Relaxed structures: Rh2ZnIn2

One point defect at a time was put into Rh2ZnIn2: In vacancy; Zn-on-In antisite. The perfect cell has 30 atoms. Its lattice was held, and the atoms relaxed.

Rh2ZnIn2 (P4/mbm), relaxed in r2SCAN+rVV10+SOC:
{"group": "P4/mbm", "cell": {"a": 6.508, "c": 4.011}, "sites": [["In", "4h", 0.1602, 0.3398, 0.5], ["Rh", "4g", 0.1476, 0.6476, 0], ["Zn", "2a", 0, 0, 0]]}

A neutral In vacancy in Rh2ZnIn2 (P4/mbm), 30-atom cell, relaxed in r2SCAN:
{"group": "Amm2", "cell": {"a": 12.094, "b": 9.238, "c": 9.238}, "sites": [["In", "2a", 0, 0, 0.1326], ["In", "4c", 0.3269, 0, 0.8387], ["In", "4c", 0.3346, 0, 0.1623], ["In", "4d", 0, 0.1631, 0.4993], ["In", "8f", 0.3329, 0.1592, 0.5002], ["Rh", "2b", 0.5, 0, 0.3557], ["Rh", "2b", 0.5, 0, 0.6525], ["Rh", "4c", 0.1611, 0, 0.3432], ["Rh", "4c", 0.1672, 0, 0.6354], ["Rh", "4e", 0.5, 0.1471, 0.9969], ["Rh", "8f", 0.171, 0.1483, 0.0104], ["Zn", "4e", 0.5, 0.2485, 0.2484], ["Zn", "8f", 0.1583, 0.2406, 0.7572]]}

A neutral In vacancy in Rh2ZnIn2 (P4/mbm), 30-atom cell, relaxed in PBEsol:
{"group": "Amm2", "cell": {"a": 12.015, "b": 9.197, "c": 9.197}, "sites": [["In", "2a", 0, 0, 0.1345], ["In", "4c", 0.327, 0, 0.8383], ["In", "4c", 0.3349, 0, 0.1624], ["In", "4d", 0, 0.1636, 0.499], ["In", "8f", 0.3327, 0.1594, 0.5002], ["Rh", "2b", 0.5, 0, 0.3569], ["Rh", "2b", 0.5, 0, 0.6518], ["Rh", "4c", 0.1614, 0, 0.3443], ["Rh", "4c", 0.1664, 0, 0.6357], ["Rh", "4e", 0.5, 0.1465, 0.9961], ["Rh", "8f", 0.1708, 0.1472, 0.0101], ["Zn", "4e", 0.5, 0.248, 0.2478], ["Zn", "8f", 0.1583, 0.2409, 0.7571]]}

A neutral In vacancy in Rh2ZnIn2 (P4/mbm), 30-atom cell, relaxed in r2SCAN+rVV10+SOC:
{"group": "Amm2", "cell": {"a": 12.034, "b": 9.203, "c": 9.203}, "sites": [["In", "2a", 0, 0, 0.1334], ["In", "4c", 0.3271, 0, 0.8386], ["In", "4c", 0.3346, 0, 0.1622], ["In", "4d", 0, 0.1633, 0.4993], ["In", "8f", 0.3326, 0.1592, 0.5002], ["Rh", "2b", 0.5, 0, 0.3559], ["Rh", "2b", 0.5, 0, 0.6521], ["Rh", "4c", 0.1612, 0, 0.3439], ["Rh", "4c", 0.1663, 0, 0.6365], ["Rh", "4e", 0.5, 0.1471, 0.9967], ["Rh", "8f", 0.1707, 0.1479, 0.0098], ["Zn", "4e", 0.5, 0.2484, 0.2482], ["Zn", "8f", 0.1577, 0.2411, 0.757]]}

A neutral Zn-on-In antisite in Rh2ZnIn2 (P4/mbm), 30-atom cell, relaxed in r2SCAN:
{"group": "Amm2", "cell": {"a": 12.094, "b": 9.238, "c": 9.238}, "sites": [["In", "2a", 0, 0, 0.1518], ["In", "4c", 0.3322, 0, 0.161], ["In", "4c", 0.3323, 0, 0.8389], ["In", "4d", 0, 0.1608, 0.5016], ["In", "8f", 0.3313, 0.1603, 0.5011], ["Rh", "2b", 0.5, 0, 0.353], ["Rh", "2b", 0.5, 0, 0.6474], ["Rh", "4c", 0.1617, 0, 0.6517], ["Rh", "4c", 0.1645, 0, 0.3536], ["Rh", "4e", 0.5, 0.148, 0.0007], ["Rh", "8f", 0.1654, 0.146, 0.9975], ["Zn", "2a", 0, 0, 0.8406], ["Zn", "4e", 0.5, 0.2499, 0.7507], ["Zn", "8f", 0.1612, 0.2497, 0.2491]]}

A neutral Zn-on-In antisite in Rh2ZnIn2 (P4/mbm), 30-atom cell, relaxed in PBEsol:
{"group": "Amm2", "cell": {"a": 12.015, "b": 9.197, "c": 9.197}, "sites": [["In", "2a", 0, 0, 0.1527], ["In", "4c", 0.332, 0, 0.1612], ["In", "4c", 0.3325, 0, 0.8387], ["In", "4d", 0, 0.1611, 0.5017], ["In", "8f", 0.3313, 0.1605, 0.5012], ["Rh", "2b", 0.5, 0, 0.3535], ["Rh", "2b", 0.5, 0, 0.6464], ["Rh", "4c", 0.1617, 0, 0.6515], ["Rh", "4c", 0.1645, 0, 0.3548], ["Rh", "4e", 0.5, 0.1472, 0.001], ["Rh", "8f", 0.1653, 0.1452, 0.9969], ["Zn", "2a", 0, 0, 0.841], ["Zn", "4e", 0.5, 0.2497, 0.7508], ["Zn", "8f", 0.161, 0.2493, 0.2487]]}

A neutral Zn-on-In antisite in Rh2ZnIn2 (P4/mbm), 30-atom cell, relaxed in r2SCAN+rVV10+SOC:
{"group": "Amm2", "cell": {"a": 12.034, "b": 9.203, "c": 9.203}, "sites": [["In", "2a", 0, 0, 0.1521], ["In", "4c", 0.3322, 0, 0.161], ["In", "4c", 0.3324, 0, 0.8389], ["In", "4d", 0, 0.1608, 0.5016], ["In", "8f", 0.3312, 0.1602, 0.5012], ["Rh", "2b", 0.5, 0, 0.353], ["Rh", "2b", 0.5, 0, 0.6472], ["Rh", "4c", 0.1615, 0, 0.6519], ["Rh", "4c", 0.1645, 0, 0.3539], ["Rh", "4e", 0.5, 0.1479, 0.0008], ["Rh", "8f", 0.1653, 0.1459, 0.9972], ["Zn", "2a", 0, 0, 0.841], ["Zn", "4e", 0.5, 0.2498, 0.7507], ["Zn", "8f", 0.1611, 0.2495, 0.2489]]}
